Relaxed structures: Sc3InN4

In Sc3InN4, every In atom was replaced by Al or Ga. Each began in the structure of Sc3InN4, and the atoms and the lattice relaxed within its symmetry.

Sc3InN4 (I4/mmm), relaxed in HSE06 (our DFT code):
{"group": "I4/mmm", "cell": {"a": 4.526, "c": 9.076}, "sites": [["In", "2a", 0, 0, 0], ["N", "4c", 0, 0.5, 0], ["N", "4e", 0, 0, 0.2586], ["Sc", "2b", 0, 0, 0.5], ["Sc", "4d", 0, 0.5, 0.25]]}

Sc3AlN4 (I4/mmm), relaxed in HSE06 (our DFT code):
{"group": "I4/mmm", "cell": {"a": 4.42, "c": 8.71}, "sites": [["Al", "2a", 0, 0, 0], ["N", "4c", 0, 0.5, 0], ["N", "4e", 0, 0, 0.2394], ["Sc", "2b", 0, 0, 0.5], ["Sc", "4d", 0, 0.5, 0.25]]}

Sc3GaN4 (I4/mmm), relaxed in HSE06 (our DFT code):
{"group": "I4/mmm", "cell": {"a": 4.449, "c": 8.802}, "sites": [["Ga", "2a", 0, 0, 0], ["N", "4c", 0, 0.5, 0], ["N", "4e", 0, 0, 0.2469], ["Sc", "2b", 0, 0, 0.5], ["Sc", "4d", 0, 0.5, 0.25]]}

Sc3GaN4 (I4/mmm), relaxed in r2SCAN (our DFT code):
{"group": "I4/mmm", "cell": {"a": 4.459, "c": 8.822}, "sites": [["Ga", "2a", 0, 0, 0], ["N", "4c", 0, 0.5, 0], ["N", "4e", 0, 0, 0.2468], ["Sc", "2b", 0, 0, 0.5], ["Sc", "4d", 0, 0.5, 0.25]]}

Sc3GaN4 (I4/mmm), held on the lattice of Sc3InN4, relaxed in HSE06 (our DFT code):
{"group": "I4/mmm", "cell": {"a": 4.526, "c": 9.076}, "sites": [["Ga", "2a", 0, 0, 0], ["N", "4c", 0, 0.5, 0], ["N", "4e", 0, 0, 0.2483], ["Sc", "2b", 0, 0, 0.5], ["Sc", "4d", 0, 0.5, 0.25]]}

Sc3GaN4 (I4/mmm), held on the lattice of Sc3InN4, relaxed in PBEsol (VASP):
{"group": "I4/mmm", "cell": {"a": 4.516, "c": 9.069}, "sites": [["Ga", "2a", 0, 0, 0], ["N", "4c", 0, 0.5, 0], ["N", "4e", 0, 0, 0.2498], ["Sc", "2b", 0, 0, 0.5], ["Sc", "4d", 0, 0.5, 0.25]]}

Sc3GaN4 (I4/mmm), held on the lattice of Sc3InN4, relaxed in r2SCAN (our DFT code):
{"group": "I4/mmm", "cell": {"a": 4.536, "c": 9.101}, "sites": [["Ga", "2a", 0, 0, 0], ["N", "4c", 0, 0.5, 0], ["N", "4e", 0, 0, 0.2485], ["Sc", "2b", 0, 0, 0.5], ["Sc", "4d", 0, 0.5, 0.25]]}
